Relaxed structures: V3GaO6

In V3GaO6, every Ga atom was replaced by Al, Fe or In. Each began in the structure of V3GaO6, and the atoms and the lattice relaxed within its symmetry.

V3InO6 (R3), held on the lattice of V3GaO6, spin-polarized, relaxed in PBE (VASP) (doubtful):
{"group": "R3", "cell": {"a": 5.951, "c": 20.522}, "sites": [["In", "3a", 0, 0, 0.4511], ["O", "9b", 0.0218, 0.593, 0.7372], ["O", "9b", 0.1061, 0.3353, 0.589], ["V", "3a", 0, 0, 0.0568], ["V", "3a", 0, 0, 0.5814], ["V", "3a", 0, 0, 0.9321]]}
